Relaxed structures from a DFT study of interstitial H in GaAs (F-43m)

They can include metastable forms, forms that only their symmetry keeps from distorting, and reference structures, such as a clean host or a free molecule. Many lattices were held, and may come from another functional.

A supercell with the defect (32 As, 32 Ga and 1 H atoms, charge +1), relaxed in r2SCAN:
65
Lattice="0 11.3437 0 -11.3437 0 0 0 0 11.3437" pbc="T T T"
Ga -2.844 2.837 0
Ga -5.679 5.671 0
Ga -0.016 5.66 0.006
Ga -2.855 8.5 0.006
Ga -0.086 0.044 0.076
Ga -8.472 8.429 0.076
As -9.928 1.425 1.418
As -4.262 1.419 1.414
As -1.431 4.248 1.421
As -7.098 4.254 1.414
As -9.947 7.058 1.447
As -4.268 7.085 1.421
As -7.092 9.932 1.418
As -1.457 9.913 1.447
Ga -8.51 0.006 2.831
Ga -2.855 0.007 2.845
Ga -5.674 2.842 2.827
Ga -0.01 2.837 2.835
Ga -8.509 5.66 2.845
Ga -2.846 5.67 2.836
Ga -5.679 8.505 2.834
Ga -0.016 8.499 2.845
As -7.091 1.425 4.241
As -9.942 4.263 4.243
As -9.932 9.928 4.235
As -4.253 9.917 4.243
As -1.425 1.419 4.251
As -4.261 4.255 4.25
As -7.098 7.092 4.251
As -1.431 7.085 4.257
Ga -5.641 0.015 5.631
Ga -8.501 2.874 5.631
Ga -8.534 8.507 5.646
Ga -0.009 11.326 5.646
Ga -2.838 2.842 5.664
Ga -5.674 5.679 5.664
Ga -0.01 5.671 5.669
Ga -2.844 8.505 5.669
As -9.96 1.47 7.035
As -7.045 9.899 7.035
As -4.252 1.425 7.081
As -7.091 4.264 7.081
As -1.425 4.254 7.087
As -9.928 7.087 7.081
As -4.262 7.091 7.087
As -1.429 9.932 7.081
Ga -8.202 0.313 8.193
Ga -2.841 0.006 8.5
Ga -5.641 2.875 8.491
Ga -0.009 2.86 8.523
Ga -8.51 5.674 8.5
Ga -2.855 5.661 8.499
Ga -0.086 8.43 8.461
Ga -5.656 8.507 8.524
H -9.27 10.587 9.263
As -1.429 1.425 9.917
As -9.932 4.271 9.921
As -4.253 4.263 9.932
As -7.092 7.087 9.917
As -1.457 7.059 9.937
As -4.245 9.928 9.921
As -7.045 1.47 9.95
As -10.157 9.703 10.147
Ga -8.534 2.86 11.342
Ga -5.656 11.325 11.342

A supercell with the defect (108 As, 108 Ga and 1 H atoms, charge +1), relaxed in r2SCAN:
217
Lattice="0 17.0155 0 -17.0155 0 0 0 0 17.0155" pbc="T T T"
Ga -5.673 0.001 0.003
Ga -8.502 2.836 0
Ga -2.842 2.844 0.004
Ga -14.2 2.861 0.002
Ga -11.344 5.678 0
Ga -5.673 5.672 0.001
Ga -0.007 5.683 0.007
Ga -14.178 8.507 0.003
Ga -8.508 8.506 0.001
Ga -2.842 8.501 0.003
Ga -11.335 11.337 0.004
Ga -5.678 11.337 0.003
Ga -0.007 11.321 0.008
Ga -8.497 14.173 0.007
Ga -2.859 14.172 0.008
Ga -11.319 16.995 0.002
Ga -0.086 0.042 0.086
Ga -14.138 14.094 0.086
As -15.593 1.422 1.426
As -9.926 1.419 1.418
As -4.256 1.419 1.42
As -12.761 4.254 1.418
As -7.09 4.254 1.419
As -1.419 4.256 1.419
As -15.597 7.092 1.421
As -9.926 7.089 1.419
As -4.258 7.086 1.422
As -12.761 9.924 1.42
As -7.094 9.922 1.422
As -1.427 9.915 1.427
As -9.924 12.76 1.419
As -4.265 12.753 1.427
As -12.758 15.602 1.426
As -7.088 15.598 1.421
As -15.615 12.721 1.459
As -1.459 15.58 1.459
Ga -8.505 0 2.837
Ga -11.344 2.836 2.837
Ga -5.673 2.838 2.837
Ga -0.004 2.844 2.842
Ga -14.18 5.674 2.837
Ga -8.507 5.673 2.835
Ga -2.84 5.671 2.84
Ga -11.341 8.507 2.837
Ga -5.674 8.505 2.838
Ga -0.003 8.501 2.843
Ga -8.508 11.34 2.84
Ga -2.842 11.338 2.842
Ga -11.335 14.175 2.842
Ga -5.678 14.177 2.842
Ga -14.181 17.014 2.847
Ga -2.862 0.004 2.863
Ga -14.175 11.317 2.862
Ga -0.007 14.172 2.859
As -12.761 1.418 4.255
As -7.089 1.419 4.253
As -1.42 1.419 4.256
As -15.597 4.257 4.255
As -9.925 4.254 4.25
As -4.255 4.253 4.255
As -12.761 7.09 4.253
As -7.091 7.088 4.255
As -1.422 7.086 4.258
As -15.603 9.912 4.268
As -9.927 9.924 4.255
As -4.258 9.921 4.258
As -12.761 12.76 4.256
As -7.094 12.758 4.258
As -1.427 12.753 4.265
As -15.6 15.595 4.259
As -9.923 15.598 4.255
As -4.268 15.592 4.268
Ga -11.339 0.001 5.67
Ga -5.676 0.003 5.676
Ga -0.003 0.001 5.673
Ga -14.178 2.84 5.67
Ga -8.504 2.84 5.667
Ga -2.837 2.838 5.673
Ga -11.339 5.675 5.667
Ga -5.671 5.673 5.671
Ga -0.001 5.672 5.673
Ga -14.177 8.503 5.676
Ga -8.507 8.508 5.671
Ga -2.838 8.505 5.674
Ga -11.341 11.343 5.673
Ga -5.674 11.341 5.674
Ga -0.003 11.337 5.678
Ga -14.178 14.177 5.673
Ga -8.508 14.178 5.673
Ga -2.842 14.177 5.678
As -15.597 1.421 7.085
As -9.921 1.421 7.083
As -4.253 1.419 7.089
As -12.759 4.259 7.083
As -7.088 4.255 7.088
As -1.419 4.254 7.09
As -15.6 7.092 7.087
As -9.925 7.092 7.088
As -4.255 7.088 7.091
As -12.761 9.927 7.089
As -7.091 9.925 7.091
As -1.422 9.922 7.094
As -15.597 12.759 7.088
As -9.926 12.76 7.09
As -4.258 12.758 7.094
As -12.759 15.598 7.085
As -7.087 15.595 7.087
As -1.421 15.598 7.088
Ga -14.172 0.007 8.493
Ga -8.494 0.008 8.494
Ga -2.837 0 8.505
Ga -11.332 2.847 8.494
Ga -5.667 2.84 8.504
Ga 0 2.836 8.502
Ga -14.172 5.686 8.494
Ga -8.502 5.677 8.503
Ga -2.835 5.673 8.507
Ga -11.339 8.513 8.504
Ga -5.671 8.508 8.507
Ga -0.001 8.506 8.508
Ga -14.18 11.342 8.505
Ga -8.507 11.344 8.507
Ga -2.84 11.34 8.508
Ga -11.344 14.179 8.502
Ga -5.673 14.178 8.508
Ga -0.007 14.173 8.497
As -12.753 1.427 9.91
As -7.083 1.421 9.921
As -1.418 1.419 9.926
As -15.603 4.277 9.903
As -9.92 4.26 9.92
As -4.25 4.254 9.925
As -12.759 7.097 9.921
As -7.088 7.092 9.925
As -1.419 7.089 9.926
As -15.597 9.925 9.923
As -9.925 9.929 9.925
As -4.255 9.924 9.927
As -12.761 12.762 9.926
As -7.09 12.76 9.926
As -1.419 12.76 9.924
As -15.596 15.599 9.904
As -9.903 15.592 9.903
As -4.255 15.598 9.923
Ga -11.294 0.019 11.294
Ga -5.67 0.001 11.34
Ga -8.494 2.847 11.333
Ga -2.837 2.836 11.344
Ga -14.161 2.885 11.294
Ga -11.332 5.685 11.333
Ga -5.667 5.675 11.339
Ga 0 5.678 11.344
Ga -14.178 8.51 11.34
Ga -8.504 8.513 11.339
Ga -2.837 8.507 11.341
Ga -11.344 11.343 11.344
Ga -5.673 11.343 11.341
Ga -0.004 11.337 11.336
Ga -14.2 14.178 11.319
Ga -8.502 14.179 11.344
Ga -2.842 14.175 11.336
Ga -0.002 16.995 11.319
As -15.621 1.476 12.704
As -12.704 15.574 12.704
As -9.91 1.427 12.753
As -4.255 1.418 12.761
As -12.753 4.27 12.753
As -7.083 4.259 12.759
As -1.418 4.254 12.761
As -15.597 7.094 12.759
As -9.921 7.097 12.759
As -4.253 7.09 12.761
As -12.761 9.925 12.761
As -7.089 9.927 12.761
As -1.42 9.924 12.761
As -15.593 12.754 12.758
As -9.926 12.762 12.761
As -4.256 12.76 12.761
As -7.085 15.598 12.759
As -1.425 15.602 12.758
Ga -13.866 0.314 13.866
Ga -0.086 14.094 14.138
Ga -8.493 0.007 14.172
Ga -5.67 2.84 14.178
Ga -11.294 2.885 14.161
Ga -0.002 2.861 14.2
Ga -14.172 5.686 14.172
Ga -8.494 5.686 14.172
Ga -2.837 5.674 14.18
Ga -11.339 8.51 14.178
Ga -5.676 8.503 14.177
Ga -0.003 8.507 14.178
Ga -14.181 11.332 14.182
Ga -8.505 11.342 14.18
Ga -2.862 11.317 14.175
Ga -11.319 14.178 14.2
Ga -5.673 14.177 14.178
Ga -2.847 17.014 14.182
H -14.937 16.258 14.937
As -7.085 1.421 15.597
As -1.426 1.422 15.593
As -12.704 1.476 15.621
As -15.596 4.276 15.596
As -9.903 4.277 15.603
As -4.255 4.257 15.597
As -12.759 7.094 15.597
As -7.087 7.092 15.6
As -1.421 7.092 15.598
As -15.6 9.92 15.6
As -9.923 9.925 15.597
As -4.268 9.912 15.603
As -1.459 12.721 15.615
As -12.758 12.754 15.593
As -7.088 12.759 15.598
As -9.904 15.599 15.596
As -4.259 15.595 15.6
As -15.825 15.371 15.825

A supercell with the defect (32 As, 32 Ga and 1 H atoms, charge +1), relaxed in HSE06 with r2SCAN's correction to the forces for the k-mesh:
65
Lattice="0 11.3332 0 -11.3332 0 0 0 0 11.3332" pbc="T T T"
Ga -2.834 2.834 0.003
Ga -8.519 2.856 0.002
Ga -5.666 5.666 0.003
Ga -0.009 5.654 0.009
Ga -2.845 8.491 0.009
Ga -5.643 11.314 0.002
Ga -0.08 0.043 0.08
Ga -8.457 8.42 0.08
As -9.91 1.423 1.419
As -4.25 1.417 1.415
As -1.422 4.244 1.422
As -7.083 4.25 1.415
As -9.93 7.051 1.449
As -4.256 7.078 1.422
As -7.077 9.923 1.419
As -1.449 9.903 1.449
Ga -8.495 0.005 2.831
Ga -2.845 0.006 2.845
Ga -5.661 2.839 2.827
Ga -0.003 2.834 2.834
Ga -8.494 5.654 2.845
Ga -2.836 5.664 2.836
Ga -5.666 8.497 2.834
Ga -0.009 8.491 2.845
As -7.077 1.423 4.24
As -1.415 1.417 4.25
As -9.925 4.259 4.241
As -4.249 4.251 4.249
As -7.083 7.085 4.25
As -9.914 9.919 4.233
As -4.241 9.908 4.241
As -1.422 7.078 4.256
Ga -5.628 0.014 5.628
Ga -8.486 2.872 5.628
Ga -8.519 8.498 5.643
Ga -0.002 11.314 5.643
Ga -2.827 2.839 5.661
Ga -5.661 5.673 5.661
Ga -0.003 5.666 5.666
Ga -2.834 8.497 5.666
As -9.943 1.47 7.03
As -7.03 9.89 7.03
As -4.24 1.423 7.077
As -7.077 4.26 7.077
As -1.415 4.25 7.083
As -9.91 7.081 7.077
As -4.25 7.085 7.083
As -1.419 9.923 7.077
Ga -8.182 0.318 8.182
Ga -2.831 0.005 8.495
Ga -5.628 2.872 8.486
Ga -0.002 2.856 8.519
Ga -8.495 5.668 8.495
Ga -2.845 5.654 8.494
Ga -0.08 8.42 8.457
Ga -5.643 8.498 8.519
H -9.261 10.572 9.261
As -1.419 1.423 9.91
As -7.03 1.47 9.943
As -9.914 4.267 9.914
As -4.241 4.259 9.925
As -7.077 7.081 9.91
As -1.449 7.051 9.93
As -4.233 9.919 9.914
As -10.143 9.69 10.143

A supercell with the defect (32 As, 32 Ga and 1 H atoms, charge +1), relaxed in PBEsol with r2SCAN's correction to the forces for the k-mesh:
65
Lattice="0 11.3667 0 -11.3667 0 0 0 0 11.3667" pbc="T T T"
Ga -2.843 2.842 0.003
Ga -8.545 2.866 0.002
Ga -5.683 5.682 0.003
Ga -0.009 5.672 0.009
Ga -2.853 8.516 0.009
Ga -5.659 11.347 0.002
Ga -0.079 0.045 0.079
Ga -8.48 8.446 0.079
As -9.939 1.428 1.424
As -4.262 1.422 1.42
As -7.103 4.263 1.42
As -1.426 4.257 1.426
As -4.268 7.099 1.426
As -7.097 9.953 1.424
As -9.96 7.072 1.453
As -1.453 9.932 1.453
Ga -8.519 0.006 2.84
Ga -5.678 2.847 2.836
Ga -0.003 2.842 2.843
Ga -2.844 5.681 2.844
Ga -5.683 8.522 2.843
Ga -2.854 0.006 2.854
Ga -8.519 5.671 2.854
Ga -0.009 8.516 2.853
As -9.943 9.948 4.243
As -7.097 1.428 4.253
As -1.42 1.422 4.262
As -9.955 4.271 4.254
As -4.261 4.264 4.261
As -7.103 7.105 4.262
As -1.426 7.099 4.268
As -4.254 9.937 4.254
Ga -5.647 0.014 5.647
Ga -8.511 2.878 5.647
Ga -2.836 2.847 5.678
Ga -5.678 5.689 5.678
Ga -0.003 5.682 5.683
Ga -8.545 8.523 5.659
Ga -2.843 8.522 5.683
Ga -0.002 11.347 5.659
As -9.977 1.476 7.049
As -7.049 9.914 7.049
As -4.253 1.428 7.097
As -7.097 4.272 7.097
As -1.42 4.263 7.103
As -9.939 7.101 7.097
As -4.262 7.105 7.103
As -1.424 9.953 7.097
Ga -8.209 0.316 8.209
Ga -2.84 0.006 8.519
Ga -5.647 2.878 8.511
Ga -0.002 2.866 8.545
Ga -8.519 5.685 8.519
Ga -2.854 5.671 8.519
Ga -0.079 8.446 8.48
Ga -5.659 8.523 8.545
H -9.28 10.612 9.28
As -1.424 1.428 9.939
As -9.943 4.282 9.943
As -7.097 7.101 9.939
As -4.243 9.948 9.943
As -7.049 1.476 9.977
As -4.254 4.271 9.955
As -1.453 7.072 9.96
As -10.178 9.714 10.178
